Relaxed structures: Cd5Zn2S6Se

One point defect at a time was put into Cd5Zn2S6Se: S vacancy (site 3 of 6); Cd-on-Zn antisite (next to 4 S); Se interstitial. The perfect cell has 42 atoms. Its lattice was held, and the atoms relaxed.

Cd5Zn2S6Se (R3m), relaxed in HSE06:
{"group": "R3m", "cell": {"a": 4.093, "c": 70.483}, "sites": [["Cd", "3a", 0, 0, 0.1429], ["Cd", "3a", 0, 0, 0.2869], ["Cd", "3a", 0, 0, 0.4274], ["Cd", "3a", 0, 0, 0.7118], ["Cd", "3a", 0, 0, 0.8586], ["S", "3a", 0, 0, 0.0324], ["S", "3a", 0, 0, 0.1789], ["S", "3a", 0, 0, 0.323], ["S", "3a", 0, 0, 0.4634], ["S", "3a", 0, 0, 0.6074], ["S", "3a", 0, 0, 0.7478], ["Se", "3a", 0, 0, 0.8962], ["Zn", "3a", 0, 0, 0.5742], ["Zn", "3a", 0, 0, 0.9992]]}

Cd5Zn2S6Se (R3m), relaxed in r2SCAN+D3(BJ):
{"group": "R3m", "cell": {"a": 4.055, "c": 70.099}, "sites": [["Cd", "3a", 0, 0, 0.1431], ["Cd", "3a", 0, 0, 0.287], ["Cd", "3a", 0, 0, 0.4274], ["Cd", "3a", 0, 0, 0.7116], ["Cd", "3a", 0, 0, 0.8589], ["S", "3a", 0, 0, 0.032], ["S", "3a", 0, 0, 0.179], ["S", "3a", 0, 0, 0.3231], ["S", "3a", 0, 0, 0.4633], ["S", "3a", 0, 0, 0.6073], ["S", "3a", 0, 0, 0.7476], ["Se", "3a", 0, 0, 0.8964], ["Zn", "3a", 0, 0, 0.5743], ["Zn", "3a", 0, 0, 0.999]]}

A neutral S vacancy (site 3 of 6) in Cd5Zn2S6Se (R3m), 42-atom cell, relaxed in HSE06:
41
Lattice="-6.1388 -3.5442 0 -6.1388 3.5442 0 0 2.3628 -23.4944" pbc="T T T"
S -8.185 0.003 -22.788
S -4.093 0.003 -22.788
S -6.139 3.547 -22.802
Cd -8.183 0.002 -20.219
Cd -4.095 0.002 -20.219
Cd -6.139 3.541 -20.23
S -10.233 1.181 -19.285
S -6.139 1.183 -19.273
S -2.044 1.181 -19.285
Zn -10.233 1.18 -16.926
Zn -6.139 1.18 -16.909
Zn -2.044 1.18 -16.926
Se -6.139 -1.19 -16.079
Se -8.191 2.365 -16.083
Se -4.086 2.365 -16.083
Cd -6.139 -1.212 -13.398
Cd -8.197 2.372 -13.406
Cd -4.08 2.372 -13.406
S -8.154 0.015 -12.457
S -4.124 0.015 -12.457
S -6.139 3.5 -12.439
Cd -7.972 0.128 -9.892
Cd -4.306 0.128 -9.892
Cd -6.139 3.224 -9.865
S -10.242 1.177 -9.19
S -2.036 1.177 -9.19
Cd -6.139 1.195 -7.186
Cd -10.231 1.19 -6.636
Cd -2.046 1.19 -6.636
S -6.139 -1.066 -5.873
S -8.096 2.32 -5.867
S -4.181 2.32 -5.867
Cd -6.139 -1.133 -3.308
Cd -8.149 2.347 -3.304
Cd -4.129 2.347 -3.304
S -8.209 -0.01 -2.368
S -4.068 -0.01 -2.368
S -6.139 3.578 -2.369
Zn -6.139 -3.535 -0.009
Zn -8.19 0 -0.008
Zn -4.088 0 -0.008

A neutral S vacancy (site 3 of 6) in Cd5Zn2S6Se (R3m), 42-atom cell, relaxed in PBEsol:
41
Lattice="-6.0677 -3.5032 0 -6.0677 3.5032 0 0 2.3354 -23.2591" pbc="T T T"
S -8.09 0.003 -22.569
S -4.046 0.003 -22.569
S -6.068 3.505 -22.588
Cd -8.087 0.003 -20.022
Cd -4.048 0.003 -20.022
Cd -6.068 3.5 -20.037
S -10.115 1.167 -19.082
S -6.068 1.171 -19.065
S -2.02 1.167 -19.082
Zn -10.115 1.166 -16.751
Zn -2.021 1.166 -16.751
Zn -6.068 1.168 -16.728
Se -6.068 -1.177 -15.909
Se -8.098 2.339 -15.912
Se -4.037 2.339 -15.912
Cd -6.068 -1.197 -13.252
Cd -8.108 2.345 -13.255
Cd -4.028 2.345 -13.255
S -8.056 0.017 -12.299
S -4.08 0.017 -12.299
S -6.068 3.458 -12.29
Cd -7.819 0.158 -9.753
Cd -4.317 0.158 -9.753
Cd -6.068 3.153 -9.74
S -10.118 1.164 -9.109
S -2.017 1.164 -9.109
Cd -6.068 1.174 -7.201
Cd -10.113 1.172 -6.578
Cd -2.023 1.172 -6.578
S -6.068 -1.035 -5.834
S -7.981 2.276 -5.832
S -4.155 2.276 -5.832
Cd -6.068 -1.113 -3.295
Cd -8.046 2.314 -3.293
Cd -4.089 2.314 -3.293
S -8.121 -0.014 -2.348
S -4.014 -0.014 -2.348
S -6.068 3.543 -2.348
Zn -6.068 -3.493 -0.011
Zn -8.096 -0.001 -0.011
Zn -4.039 -0.001 -0.011

A neutral S vacancy (site 3 of 6) in Cd5Zn2S6Se (R3m), 42-atom cell, relaxed in r2SCAN:
41
Lattice="-6.1163 -3.5312 0 -6.1163 3.5312 0 0 2.3542 -23.4684" pbc="T T T"
S -8.155 0.003 -22.769
S -4.078 0.003 -22.769
S -6.116 3.533 -22.788
Cd -8.152 0.002 -20.2
Cd -4.081 0.002 -20.2
Cd -6.116 3.528 -20.215
S -10.196 1.176 -19.25
S -2.036 1.176 -19.25
S -6.116 1.18 -19.235
Zn -10.196 1.176 -16.906
Zn -6.116 1.177 -16.886
Zn -2.037 1.176 -16.906
Se -6.116 -1.185 -16.065
Se -8.162 2.357 -16.068
Se -4.07 2.357 -16.068
Cd -6.116 -1.207 -13.386
Cd -8.172 2.364 -13.39
Cd -4.061 2.364 -13.39
S -8.121 0.017 -12.423
S -4.112 0.017 -12.423
S -6.116 3.486 -12.411
Cd -7.895 0.152 -9.856
Cd -4.338 0.152 -9.856
Cd -6.116 3.185 -9.84
S -10.2 1.173 -9.186
S -2.032 1.173 -9.186
Cd -6.116 1.185 -7.25
Cd -10.194 1.182 -6.63
Cd -2.039 1.182 -6.63
S -6.116 -1.046 -5.874
S -8.049 2.298 -5.871
S -4.184 2.298 -5.871
Cd -6.116 -1.124 -3.313
Cd -8.113 2.333 -3.311
Cd -4.12 2.333 -3.311
S -8.184 -0.014 -2.356
S -4.049 -0.014 -2.356
S -6.116 3.569 -2.357
Zn -6.116 -3.521 -0.01
Zn -8.161 -0.001 -0.01
Zn -4.071 -0.001 -0.01

A neutral S vacancy (site 3 of 6) in Cd5Zn2S6Se (R3m), 42-atom cell, relaxed in r2SCAN+D3(BJ):
41
Lattice="-6.082 -3.5114 0 -6.082 3.5114 0 0 2.341 -23.3663" pbc="T T T"
S -8.109 0.003 -22.672
S -4.055 0.003 -22.672
S -6.082 3.514 -22.693
Cd -8.106 0.003 -20.115
Cd -4.058 0.003 -20.115
Cd -6.082 3.508 -20.132
S -10.14 1.169 -19.163
S -2.024 1.169 -19.163
S -6.082 1.174 -19.146
Zn -10.139 1.169 -16.828
Zn -6.082 1.171 -16.806
Zn -2.025 1.169 -16.828
Se -6.082 -1.179 -15.988
Se -8.117 2.344 -15.991
Se -4.047 2.344 -15.991
Cd -6.082 -1.203 -13.323
Cd -8.128 2.351 -13.327
Cd -4.036 2.351 -13.327
S -8.074 0.017 -12.355
S -4.09 0.017 -12.355
S -6.082 3.465 -12.345
Cd -7.825 0.163 -9.8
Cd -4.339 0.163 -9.8
Cd -6.082 3.147 -9.787
S -10.141 1.165 -9.154
S -2.023 1.165 -9.154
Cd -6.082 1.178 -7.246
Cd -10.137 1.175 -6.609
Cd -2.027 1.175 -6.609
S -6.082 -1.032 -5.857
S -7.995 2.28 -5.854
S -4.169 2.28 -5.854
Cd -6.082 -1.115 -3.308
Cd -8.065 2.319 -3.306
Cd -4.099 2.319 -3.306
S -8.141 -0.014 -2.348
S -4.023 -0.014 -2.348
S -6.082 3.552 -2.349
Zn -6.082 -3.5 -0.01
Zn -8.116 -0.001 -0.01
Zn -4.048 -0.001 -0.01

A neutral Cd-on-Zn antisite (next to 4 S) in Cd5Zn2S6Se (R3m), 42-atom cell, relaxed in HSE06:
42
Lattice="-6.1388 -3.5442 0 -6.1388 3.5442 0 0 2.3628 -23.4944" pbc="T T T"
Zn -6.139 -1.181 -23.435
Zn -8.185 2.363 -23.435
Cd -4.093 2.363 -23.409
S -8.068 0.068 -22.713
S -10.231 3.409 -22.713
S -6.256 3.612 -22.713
Cd -8.162 0.013 -20.175
Cd -4.093 -0.027 -20.175
Cd -6.162 3.558 -20.175
S -10.231 1.159 -19.287
S -6.12 1.192 -19.287
S -2.065 1.192 -19.287
Zn -10.231 1.175 -16.95
Zn -6.134 1.184 -16.95
Zn -2.052 1.184 -16.95
Se -6.139 -1.182 -16.167
Se -8.185 2.363 -16.167
Se -4.093 2.363 -16.151
Cd -6.14 -1.182 -13.521
Cd -8.184 2.362 -13.521
Cd -4.093 2.364 -13.507
S -8.183 0.001 -12.614
S -4.093 -0.003 -12.62
S -6.141 3.546 -12.614
Cd -8.184 0.001 -10.079
Cd -4.093 -0.001 -10.088
Cd -6.14 3.545 -10.079
S -10.231 1.183 -9.186
S -6.136 1.181 -9.186
S -2.049 1.181 -9.186
Cd -10.231 1.19 -6.653
Cd -6.131 1.177 -6.653
Cd -2.054 1.177 -6.653
S -6.148 -1.187 -5.757
S -8.176 2.358 -5.757
S -4.093 2.373 -5.756
Cd -6.163 -1.196 -3.223
Cd -8.161 2.349 -3.223
Cd -4.093 2.391 -3.222
S -4.093 0 -2.434
S -8.185 0 -2.289
S -6.139 3.544 -2.289

A neutral Cd-on-Zn antisite (next to 4 S) in Cd5Zn2S6Se (R3m), 42-atom cell, relaxed in PBEsol:
42
Lattice="-6.0677 -3.5032 0 -6.0677 3.5032 0 0 2.3354 -23.2591" pbc="T T T"
Zn -6.068 -1.168 -23.193
Zn -8.09 2.335 -23.193
Cd -4.045 2.335 -23.163
S -7.968 0.071 -22.49
S -10.113 3.362 -22.49
S -6.19 3.574 -22.49
Cd -8.067 0.013 -19.978
Cd -4.045 -0.027 -19.979
Cd -6.091 3.517 -19.978
S -10.113 1.144 -19.09
S -6.047 1.179 -19.09
S -2.043 1.179 -19.09
Zn -10.113 1.161 -16.782
Zn -6.062 1.171 -16.782
Zn -2.028 1.171 -16.782
Se -6.068 -1.168 -16.015
Se -8.09 2.335 -16.015
Se -4.045 2.336 -15.996
Cd -6.069 -1.169 -13.396
Cd -8.089 2.334 -13.396
Cd -4.045 2.337 -13.379
S -8.087 0.001 -12.489
S -4.045 -0.004 -12.497
S -6.071 3.505 -12.489
Cd -8.089 0.001 -9.983
Cd -4.045 -0.002 -9.993
Cd -6.069 3.504 -9.983
S -10.113 1.169 -9.092
S -6.064 1.167 -9.092
S -2.026 1.167 -9.092
Cd -10.113 1.177 -6.586
Cd -6.059 1.163 -6.586
Cd -2.031 1.163 -6.586
S -6.077 -1.173 -5.692
S -8.08 2.33 -5.692
S -4.045 2.347 -5.691
Cd -6.094 -1.183 -3.187
Cd -8.064 2.32 -3.187
Cd -4.045 2.366 -3.186
S -4.045 0 -2.402
S -8.09 0 -2.251
S -6.068 3.503 -2.251

A neutral Cd-on-Zn antisite (next to 4 S) in Cd5Zn2S6Se (R3m), 42-atom cell, relaxed in r2SCAN:
42
Lattice="-6.1163 -3.5312 0 -6.1163 3.5312 0 0 2.3542 -23.4684" pbc="T T T"
Zn -6.116 -1.177 -23.402
Zn -8.155 2.354 -23.402
Cd -4.078 2.354 -23.369
S -8.027 0.074 -22.689
S -10.194 3.383 -22.689
S -6.245 3.606 -22.689
Cd -8.13 0.014 -20.155
Cd -4.078 -0.029 -20.156
Cd -6.141 3.546 -20.155
S -10.194 1.153 -19.257
S -6.095 1.189 -19.257
S -2.06 1.189 -19.257
Zn -10.194 1.17 -16.936
Zn -6.11 1.18 -16.936
Zn -2.045 1.18 -16.936
Se -6.117 -1.177 -16.167
Se -8.155 2.354 -16.167
Se -4.078 2.354 -16.147
Cd -6.118 -1.178 -13.525
Cd -8.153 2.353 -13.525
Cd -4.078 2.356 -13.507
S -8.152 0.002 -12.606
S -4.078 -0.004 -12.613
S -6.119 3.533 -12.606
Cd -8.154 0.001 -10.076
Cd -4.078 -0.002 -10.087
Cd -6.118 3.532 -10.076
S -10.194 1.179 -9.173
S -6.113 1.176 -9.173
S -2.042 1.176 -9.173
Cd -10.194 1.187 -6.646
Cd -6.107 1.172 -6.646
Cd -2.048 1.172 -6.646
S -6.127 -1.183 -5.74
S -8.145 2.348 -5.74
S -4.078 2.366 -5.739
Cd -6.143 -1.193 -3.211
Cd -8.128 2.339 -3.211
Cd -4.078 2.386 -3.21
S -4.078 0 -2.419
S -8.155 0 -2.264
S -6.116 3.531 -2.264

A neutral Cd-on-Zn antisite (next to 4 S) in Cd5Zn2S6Se (R3m), 42-atom cell, relaxed in r2SCAN+D3(BJ):
42
Lattice="-6.082 -3.5114 0 -6.082 3.5114 0 0 2.341 -23.3663" pbc="T T T"
Zn -6.082 -1.17 -23.298
Zn -8.109 2.341 -23.298
Cd -4.055 2.341 -23.261
S -7.98 0.074 -22.591
S -10.137 3.363 -22.591
S -6.211 3.586 -22.591
Cd -8.084 0.014 -20.07
Cd -4.055 -0.029 -20.071
Cd -6.107 3.526 -20.07
S -10.137 1.146 -19.172
S -6.06 1.183 -19.172
S -2.049 1.183 -19.172
Zn -10.137 1.163 -16.862
Zn -6.076 1.174 -16.862
Zn -2.034 1.174 -16.862
Se -6.082 -1.171 -16.098
Se -8.109 2.341 -16.098
Se -4.055 2.341 -16.076
Cd -6.084 -1.172 -13.472
Cd -8.107 2.34 -13.472
Cd -4.055 2.343 -13.452
S -8.106 0.002 -12.551
S -4.055 -0.004 -12.559
S -6.085 3.513 -12.551
Cd -8.108 0.001 -10.035
Cd -4.055 -0.002 -10.047
Cd -6.084 3.512 -10.035
S -10.137 1.172 -9.132
S -6.078 1.17 -9.132
S -2.031 1.17 -9.132
Cd -10.137 1.181 -6.618
Cd -6.072 1.165 -6.618
Cd -2.037 1.165 -6.618
S -6.093 -1.177 -5.712
S -8.099 2.335 -5.712
S -4.055 2.353 -5.711
Cd -6.109 -1.186 -3.197
Cd -8.082 2.325 -3.197
Cd -4.055 2.373 -3.196
S -4.055 0 -2.404
S -8.109 0 -2.25
S -6.082 3.512 -2.25

A neutral Se interstitial in Cd5Zn2S6Se (R3m), 42-atom cell, relaxed in HSE06:
43
Lattice="-6.1388 -3.5442 0 -6.1388 3.5442 0 0 2.3628 -23.4944" pbc="T T T"
Zn -6.145 -1.096 -23.477
Zn -8.179 2.448 -23.477
Zn -4.093 2.452 -23.472
S -8.189 0.102 -22.811
S -4.093 0.092 -22.831
S -6.135 3.646 -22.811
Cd -8.177 0.304 -20.285
Cd -4.093 0.257 -20.316
Cd -6.147 3.848 -20.285
S -10.231 1.464 -19.354
S -6.118 1.478 -19.434
S -2.067 1.478 -19.434
Zn -6.297 1.515 -17.13
Zn -1.888 1.515 -17.13
Zn -10.231 1.988 -17.119
Se -6.278 -0.706 -16.206
Se -8.046 2.839 -16.206
Se -4.093 1.838 -15.925
Se -10.231 0.509 -15.237
Cd -6.109 -1.845 -13.575
Cd -8.215 1.7 -13.575
Cd -4.093 1.702 -13.126
S -4.093 -0.687 -12.494
S -8.1 -0.648 -12.526
S -6.223 2.897 -12.526
Cd -4.093 -0.485 -9.976
Cd -8.147 -0.45 -10.016
Cd -6.177 3.095 -10.016
S -10.231 0.696 -9.121
S -6.124 0.741 -9.097
S -2.061 0.741 -9.097
Cd -10.231 0.93 -6.609
Cd -6.137 0.942 -6.586
Cd -2.048 0.942 -6.586
S -6.133 -1.421 -5.702
S -8.191 2.123 -5.702
S -4.093 2.127 -5.687
Cd -6.135 -1.199 -3.19
Cd -8.189 2.345 -3.19
Cd -4.093 2.349 -3.176
S -8.18 -0.012 -2.305
S -4.093 -0.012 -2.301
S -6.144 3.533 -2.305

A neutral Se interstitial in Cd5Zn2S6Se (R3m), 42-atom cell, relaxed in PBEsol:
43
Lattice="-6.0677 -3.5032 0 -6.0677 3.5032 0 0 2.3354 -23.2591" pbc="T T T"
Zn -6.074 -1.068 -23.23
Zn -8.084 2.435 -23.23
Zn -4.045 2.437 -23.223
S -8.095 0.113 -22.589
S -4.045 0.101 -22.607
S -6.063 3.616 -22.589
Cd -8.086 0.336 -20.09
Cd -4.045 0.27 -20.115
Cd -6.072 3.839 -20.09
S -6.046 1.49 -19.245
S -2.044 1.49 -19.245
S -10.113 1.469 -19.138
Zn -6.227 1.533 -16.976
Zn -1.863 1.533 -16.976
Zn -10.113 2.01 -16.934
Se -6.211 -0.661 -16.029
Se -7.947 2.842 -16.029
Se -4.045 1.804 -15.789
Se -10.113 0.53 -15.073
Cd -6.044 -1.862 -13.451
Cd -8.114 1.641 -13.451
Cd -4.045 1.633 -13.025
S -8.008 -0.683 -12.41
S -4.045 -0.725 -12.364
S -6.15 2.82 -12.41
Cd -8.054 -0.48 -9.926
Cd -4.045 -0.506 -9.875
Cd -6.104 3.023 -9.926
S -10.113 0.652 -9.032
S -6.057 0.699 -9.002
S -2.034 0.699 -9.002
Cd -10.113 0.905 -6.548
Cd -6.067 0.921 -6.519
Cd -2.023 0.921 -6.519
S -6.06 -1.418 -5.638
S -8.098 2.085 -5.638
S -4.045 2.089 -5.621
Cd -6.063 -1.17 -3.155
Cd -8.095 2.334 -3.155
Cd -4.045 2.338 -3.138
S -8.084 0.002 -2.268
S -4.045 0.002 -2.263
S -6.074 3.506 -2.268

A neutral Se interstitial in Cd5Zn2S6Se (R3m), 42-atom cell, relaxed in r2SCAN:
43
Lattice="-6.1163 -3.5312 0 -6.1163 3.5312 0 0 2.3542 -23.4684" pbc="T T T"
Zn -6.123 -1.09 -23.441
Zn -8.148 2.441 -23.441
Zn -4.078 2.444 -23.434
S -8.16 0.103 -22.787
S -4.078 0.09 -22.806
S -6.111 3.634 -22.787
Cd -8.151 0.323 -20.266
Cd -4.078 0.257 -20.295
Cd -6.12 3.854 -20.266
S -6.093 1.487 -19.412
S -2.062 1.487 -19.412
S -10.194 1.467 -19.299
Zn -6.272 1.528 -17.129
Zn -1.883 1.528 -17.129
Zn -10.194 2.008 -17.083
Se -6.272 -0.679 -16.198
Se -7.999 2.852 -16.198
Se -4.078 1.833 -15.939
Se -10.194 0.517 -15.226
Cd -6.095 -1.868 -13.589
Cd -8.176 1.663 -13.589
Cd -4.078 1.666 -13.132
S -8.067 -0.675 -12.518
S -4.078 -0.718 -12.488
S -6.204 2.856 -12.518
Cd -8.116 -0.463 -10.014
Cd -4.078 -0.497 -9.977
Cd -6.155 3.068 -10.014
S -10.194 0.675 -9.111
S -6.101 0.722 -9.083
S -2.054 0.722 -9.083
Cd -10.194 0.923 -6.605
Cd -6.114 0.937 -6.577
Cd -2.041 0.937 -6.577
S -6.109 -1.421 -5.683
S -8.162 2.111 -5.683
S -4.078 2.115 -5.664
Cd -6.112 -1.179 -3.178
Cd -8.16 2.352 -3.178
Cd -4.078 2.357 -3.159
S -8.148 0.002 -2.279
S -4.078 0.001 -2.274
S -6.123 3.534 -2.279

A neutral Se interstitial in Cd5Zn2S6Se (R3m), 42-atom cell, relaxed in r2SCAN+D3(BJ):
43
Lattice="-6.082 -3.5114 0 -6.082 3.5114 0 0 2.341 -23.3663" pbc="T T T"
Zn -6.09 -1.083 -23.332
Zn -8.101 2.428 -23.332
Zn -4.055 2.429 -23.325
S -8.115 0.101 -22.687
S -4.055 0.086 -22.706
S -6.076 3.612 -22.687
Cd -4.055 0.248 -20.206
Cd -8.109 0.327 -20.179
Cd -6.083 3.838 -20.179
S -6.058 1.48 -19.331
S -2.052 1.48 -19.331
S -10.137 1.455 -19.197
Zn -6.239 1.534 -17.06
Zn -1.87 1.534 -17.06
Zn -10.137 2.02 -16.996
Se -6.244 -0.659 -16.113
Se -7.948 2.852 -16.113
Se -4.055 1.823 -15.881
Se -10.137 0.517 -15.158
Cd -6.07 -1.876 -13.538
Cd -8.121 1.635 -13.538
Cd -4.055 1.633 -13.089
S -8.024 -0.689 -12.466
S -6.167 2.822 -12.466
S -4.055 -0.738 -12.439
Cd -8.07 -0.462 -9.976
Cd -6.121 3.05 -9.976
Cd -4.055 -0.495 -9.943
S -10.137 0.668 -9.073
S -6.066 0.715 -9.044
S -2.044 0.715 -9.044
Cd -10.137 0.921 -6.582
Cd -6.079 0.936 -6.551
Cd -2.03 0.936 -6.551
S -6.075 -1.412 -5.657
S -8.117 2.1 -5.657
S -4.055 2.106 -5.636
Cd -6.077 -1.166 -3.166
Cd -8.115 2.346 -3.166
Cd -4.055 2.35 -3.144
S -8.102 0.008 -2.265
S -4.055 0.006 -2.258
S -6.09 3.519 -2.265
